Tetragonal Rb4TlBr5 from first principles

This crystal was built from Cs4TlBr5 (I4) by replacing Cs by Rb.

How was it computed?
Our DFT code relaxed the cell in PBEsol, with our DFT code's soft PAW datasets, plane waves to 420 eV, Gaussian smearing of 0.02 eV. A copy was also relaxed with the hybrid HSE06 (our DFT code).

Computing times, on virtual CPUs of a shared AMD EPYC server
Method | k-points | One run
PBEsol (our DFT code) | 4×4×4 | 31 s on 1 CPU
r2SCAN (our DFT code) | 4×4×4 | 39 s on 1 CPU
rMGGAC (VASP) | 4×4×4 | not given
HSE12s (our DFT code) | 3×3×3 | 49 s on 2 CPUs
HSE06 (our DFT code) | 3×3×3 | 54 s on 2 CPUs
One run is the wall time to compute the 10-atom cell from scratch, at fixed geometry with those k-points, plus any analysis of its bands, orbitals and charges, which differs between methods. Semilocal runs correct the energies, forces and stresses of HSE12s (our DFT code) and HSE06 (our DFT code) for a coarse k-mesh, and a single run's time leaves them out.

The relaxed crystal lies within 0.1 Å of the higher symmetry I4/m. In a test of crystals so near a higher symmetry, about one in twenty had stopped over 1 meV per atom short of its minimum. Spin-orbit coupling is left out of the properties listed below, though the crystal holds Tl. The formation energy's elemental references include the Br2 molecule. The HSE06 k-mesh is coarse, which can put its gap about 0.05 eV off.

Where are the atoms?
The crystal is tetragonal (I4). Its primitive cell in JSON:
{"lattice_angstrom": [[-5.3622, 5.3622, -3.3897], [5.3622, -5.3622, -3.3897], [-5.3622, -5.3622, 3.3897]], "species": ["Br", "Br", "Br", "Br", "Br", "Rb", "Rb", "Rb", "Rb", "Tl"], "fractional": [[0.9952, 0.9952, 0.0], [0.5944, 0.7915, 0.3909], [0.2036, 0.5944, 0.803], [0.4006, 0.2036, 0.6091], [0.7915, 0.4006, 0.197], [0.0966, 0.2962, 0.3977], [0.6988, 0.0966, 0.8004], [0.8984, 0.6988, 0.6023], [0.2962, 0.8984, 0.1996], [0.4974, 0.4974, 0.0]]}

What does the calculation predict?
Band gap (eV): PBEsol gives 3.67, HSE06 gives 4.70
Formation energy (eV/atom): PBEsol gives −1.666, HSE06 gives −1.743
Volume per atom (Å³): PBEsol gives 38.99, HSE06 gives 41.57
Bulk modulus (GPa): PBEsol gives 15, HSE06 gives 13

In PBEsol the gap is nearly direct; the valence edge is mainly Br p and Tl s; the conduction edge is mainly Tl p.

What is known of its stability?
At 0 K, PBEsol finds a vibration that is very soft or unstable, though PBEsol in the program VASP finds no imaginary vibration at the zone centre.